Computed properties of Fe3Ni3C2 (P312)

Fe3Ni3C2 was derived from Fe3C (P6322) by making a 2 + 2 superlattice of Fe and Ni (0001) planes.

We optimised the atoms and lattice with plane-wave PBEsol in VASP, keeping the symmetry. For comparison we relaxed it with the machine-learned potential SevenNet-l3i5.

Computing times, on virtual CPUs of a shared AMD EPYC server
Method | k-points | One run
PBEsol (VASP) | 8×8×4 | not given
SevenNet-l3i5 | n/a | 1.6 s on 1 CPU
PBEsol+DMFT (w2dynamics) | 10×10×4 | 17 min on 8 CPUs
One run is the wall time to compute the 16-atom cell from scratch, at fixed geometry with those k-points, plus any analysis of its bands, orbitals and charges, which differs between methods. DMFT's k-points and times are for primitive cells, which can have fewer atoms, and one run covers its bands and all the iterations of its loop.

The formation energy's elemental references include diamond-cubic C. Optical values are for the mean permittivity over polarisations, from direct transitions, broadened by 0.1 eV or more, and lack excitons, local fields and phonons. They have a k-mesh of their own (12×12×6), which can leave them a few per cent off. Free electrons have Gaussian fillings of 0.2 eV here, and an assumed damping of 0.1 eV. In tests on known metals, the reflectance of orange or red light was typically 5 points off, but up to 30 in coloured ones such as copper and gold. Bulk Fe3Ni3C2 (2 + 2 superlattice) was computed with parallel spins. At its relaxed geometry under PBEsol, one antiparallel start ends about 110 meV per magnetic atom higher, and no other order was tried.

The crystal is trigonal (P312). Its primitive cell in POSCAR format:
Fe3Ni3C2
1.0
4.5621 0 0
-2.2811 3.9509 0
0 0 8.5129
C Ni Fe
4 6 6
Direct
0.6667 0.3333 0.125
0.6667 0.3333 0.625
0.3333 0.6667 0.3705
0.3333 0.6667 0.8795
0.681 0.0061 0.9993
0.681 0.6749 0.2507
0.9939 0.6749 0.9993
0.3251 0.0061 0.2507
0.3251 0.319 0.9993
0.9939 0.319 0.2507
0.6758 0.9904 0.504
0.6758 0.6854 0.746
0.0096 0.6854 0.504
0.3146 0.9904 0.746
0.3146 0.3242 0.504
0.0096 0.3242 0.746

Formation energy (eV/atom): PBEsol gives 0.031, SevenNet-l3i5 gives 0.025
Spin moment per atom (μB): PBEsol gives 0.69
Volume per atom (Å³): PBEsol gives 9.59, SevenNet-l3i5 gives 9.85
Reflectance at 589 nm (%): PBEsol gives 54.3

It has no band gap in PBEsol, and the states at the Fermi level are mainly Fe d and Ni d. Dynamical mean-field theory (PBEsol+DMFT in w2dynamics; U = 6.6 eV and J = 0.82 eV on Fe d; U = 8.5 eV and J = 0.93 eV on Ni d) describes the paramagnet at 600 K. Such results depend on U and J. The paramagnet is a metal whose quasiparticles are damped, so its mass enhancement is rough. It has a mass enhancement of 2.3 and unscreened d moments of up to 1.1 μB.

At 0 K, SevenNet-l3i5 finds no imaginary vibration in a supercell of 64 atoms. In PBEsol it is unstable against its elements.